Relaxed structures: LiMnRhO4

A uniaxial stress strained LiMnRhO4 along [100]. Positive strain is tensile. Indices refer to the conventional cell of the ordered crystal (Imma). On the cubic axes of the simpler crystal in which Mn and Rh aren't told apart, [100] is of the type <110>. The atoms and the rest of the lattice relaxed, so that the only stress is the imposed one.

LiMnRhO4 (Imma), -2% uniaxial strain along [100], spin-polarized, relaxed in PBEsol (Quantum ESPRESSO):
{"group": "Imma", "cell": {"a": 5.602, "b": 6.091, "c": 8.245}, "sites": [["Li", "4e", 0, 0.25, 0.872], ["Mn", "4c", 0.25, 0.25, 0.25], ["O", "8h", 0, 0.0367, 0.2543], ["O", "8i", 0.2353, 0.25, 0.4798], ["Rh", "4b", 0, 0, 0.5]]}

LiMnRhO4 (Imma), -1% uniaxial strain along [100], spin-polarized, relaxed in PBEsol (Quantum ESPRESSO):
{"group": "Imma", "cell": {"a": 5.659, "b": 6.083, "c": 8.212}, "sites": [["Li", "4e", 0, 0.25, 0.8729], ["Mn", "4c", 0.25, 0.25, 0.25], ["O", "8h", 0, 0.0376, 0.2535], ["O", "8i", 0.2339, 0.25, 0.4807], ["Rh", "4b", 0, 0, 0.5]]}

LiMnRhO4 (Imma), +1% uniaxial strain along [100], spin-polarized, relaxed in PBEsol (Quantum ESPRESSO):
{"group": "Imma", "cell": {"a": 5.774, "b": 6.066, "c": 8.143}, "sites": [["Li", "4e", 0, 0.25, 0.8746], ["Mn", "4c", 0.25, 0.25, 0.25], ["O", "8h", 0, 0.0395, 0.2517], ["O", "8i", 0.231, 0.25, 0.4823], ["Rh", "4b", 0, 0, 0.5]]}

LiMnRhO4 (Imma), +2% uniaxial strain along [100], spin-polarized, relaxed in PBEsol (Quantum ESPRESSO):
{"group": "Imma", "cell": {"a": 5.831, "b": 6.058, "c": 8.108}, "sites": [["Li", "4e", 0, 0.25, 0.8755], ["Mn", "4c", 0.25, 0.25, 0.25], ["O", "8h", 0, 0.0403, 0.2508], ["O", "8i", 0.2295, 0.25, 0.4832], ["Rh", "4b", 0, 0, 0.5]]}

LiMnRhO4 (Imma), +2% uniaxial strain along [100], other dimensions held, spin-polarized, relaxed in PBEsol (Quantum ESPRESSO):
{"group": "Imma", "cell": {"a": 5.831, "b": 6.074, "c": 8.179}, "sites": [["Li", "4e", 0, 0.25, 0.8762], ["Mn", "4c", 0.25, 0.25, 0.25], ["O", "8h", 0, 0.0404, 0.2523], ["O", "8i", 0.2294, 0.25, 0.4816], ["Rh", "4b", 0, 0, 0.5]]}
